Relaxed structures: Fe3Co2Pd

Films of Fe3Co2Pd with (100) faces were cut to different thicknesses. Each has the bulk's composition, and bare surfaces. Indices refer to the conventional cell of the ordered crystal (Cmmm). On the cubic axes of the simpler crystal in which Co and Pd aren't told apart, (100) is of the type {110}. The in-plane lattice was held at the bulk's, and all atoms relaxed.

Fe3Co2Pd (Cmmm), spin-polarized, relaxed in PBE (Quantum ESPRESSO):
{"group": "Cmmm", "cell": {"a": 4.023, "b": 11.953, "c": 3.105}, "sites": [["Co", "4j", 0, 0.1644, 0.5], ["Fe", "2a", 0, 0, 0], ["Fe", "4i", 0, 0.324, 0], ["Pd", "2c", 0, 0.5, 0.5]]}

The (100) surface of Fe3Co2Pd (Cmmm), 4.0 Å film, spin-polarized, relaxed in PBE (Quantum ESPRESSO):
12
Lattice="11.9521 0 0 0 3.1057 0 0 0 15.0079" pbc="T T F"
Pd 0 1.553 6.287
Fe 2.184 0 6.424
Fe 9.768 0 6.424
Fe 5.976 0 6.634
Co 4.067 1.553 6.779
Co 7.885 1.553 6.779
Co 1.909 1.553 8.229
Co 10.043 1.553 8.229
Fe 0 0 8.374
Fe 3.792 0 8.584
Fe 8.16 0 8.584
Pd 5.976 1.553 8.721

The (100) surface of Fe3Co2Pd (Cmmm), 6.0 Å film, spin-polarized, relaxed in PBE (Quantum ESPRESSO):
18
Lattice="11.9521 0 0 0 3.1057 0 0 0 17.0158" pbc="T T F"
Fe 5.976 0 6.367
Fe 2.147 0 6.541
Fe 9.805 0 6.541
Pd 0 1.553 6.463
Co 4.017 1.553 6.647
Co 7.935 1.553 6.647
Fe 0 0 8.508
Fe 3.904 0 8.508
Fe 8.048 0 8.508
Co 1.97 1.553 8.508
Pd 5.976 1.553 8.508
Co 9.982 1.553 8.508
Co 4.017 1.553 10.369
Co 7.935 1.553 10.369
Fe 2.147 0 10.475
Fe 9.805 0 10.475
Fe 5.976 0 10.649
Pd 0 1.553 10.553

The (100) surface of Fe3Co2Pd (Cmmm), 8.0 Å film, spin-polarized, relaxed in PBE (Quantum ESPRESSO):
24
Lattice="11.9521 0 0 0 3.1057 0 0 0 19.0237" pbc="T T F"
Pd 0 1.553 6.34
Fe 5.976 0 6.397
Fe 2.173 0 6.533
Fe 9.779 0 6.533
Co 4.044 1.553 6.709
Co 7.908 1.553 6.709
Fe 0 0 8.366
Co 1.973 1.553 8.465
Co 9.979 1.553 8.465
Fe 3.902 0 8.559
Fe 8.05 0 8.559
Pd 5.976 1.553 8.57
Fe 2.074 0 10.464
Fe 9.878 0 10.464
Pd 0 1.553 10.454
Co 4.003 1.553 10.558
Co 7.949 1.553 10.558
Fe 5.976 0 10.658
Co 1.932 1.553 12.315
Co 10.02 1.553 12.315
Fe 3.803 0 12.491
Fe 8.149 0 12.491
Fe 0 0 12.627
Pd 5.976 1.553 12.684
